Crystal record: VW2GeSi5 (Fmm2)

The starting structure is that of WSi2 (I4/mmm), with 1/6 of the Si replaced by Ge and 1/3 of the W replaced by V in one ordered arrangement.

How was it computed?
We optimised the atoms and lattice with plane-wave r2SCAN in our DFT code, keeping the symmetry. For comparison we relaxed it with PBEsol (our DFT code) and the machine-learned potential PET-MAD-S 1.6.

Computing times, on virtual CPUs of a shared AMD EPYC server
Method | k-points | One run
r2SCAN (our DFT code) | 9×9×9 | 2 min on 1 CPU
r2SCAN (GPAW) | 9×9×9 | not given
PBEsol (our DFT code) | 9×9×9 | 67 s on 1 CPU
r2SCAN+rVV10 (our DFT code) | 9×9×9 | 4.1 min on 2 CPUs
HSE06 (our DFT code) | 9×9×9 | 73 s on 12 CPUs
PET-MAD-S 1.6 | n/a | under 1 s on 1 CPU
PBEsol+DMFT (w2dynamics) | 8×8×8 | not given
One run is the wall time to compute the 9-atom cell from scratch, at fixed geometry with those k-points, plus any analysis of its bands, orbitals and charges, which differs between methods. DMFT's k-points and times are for primitive cells, which can have fewer atoms, and one run covers its bands and all the iterations of its loop.

The density of states is a broadened average over interpolated bands, and can be 20% or more from the value at the Fermi level itself.

What does the calculation predict?
Property | r2SCAN | PBEsol | PET-MAD-S 1.6
Formation energy (eV/atom) | −0.271 | −0.412 | −0.270
Volume per atom (Å³) | 13.44 | 13.37 | 13.35
Bulk modulus (GPa) | n/a | 209 | 186
Density of states at E_F (states/eV per atom) | 0.31 | 0.32 | n/a
Shear modulus (GPa) | n/a | 168 | 162
Debye temperature from elasticity (K) | n/a | 607 | 594
Highest phonon at Γ (cm⁻¹) | n/a | 426 | 435

It has no band gap in r2SCAN, and the states at the Fermi level are mainly V d and W d. It has none in HSE06 either. Dynamical mean-field theory (PBEsol+DMFT in w2dynamics; U = 4.9 eV and J = 0.64 eV on V d) describes the paramagnet at 600 K. Such results depend on U and J. The paramagnet is a Fermi liquid. It has a mass enhancement of 1.1 and no large unscreened d moment.

What is known of its stability?
At 0 K, PBEsol finds no imaginary vibration at the zone centre.

Where are the atoms?
The crystal is orthorhombic (Fmm2). Its primitive cell in extended XYZ format, in Å:
9
Lattice="-2.2671 0 -3.9205 2.2671 0 -3.9205 -2.2671 -6.8053 0" pbc="T T T"
Si -2.267 -4.572 -1.33
Si -2.267 -4.532 -3.899
Si 0 -2.233 -1.33
Si 0 -2.273 -3.899
Si 0 0 -7.83
V 0 0 -2.61
Ge 0 0 -5.214
W 0 -4.522 -2.625
W -2.267 -2.284 -2.625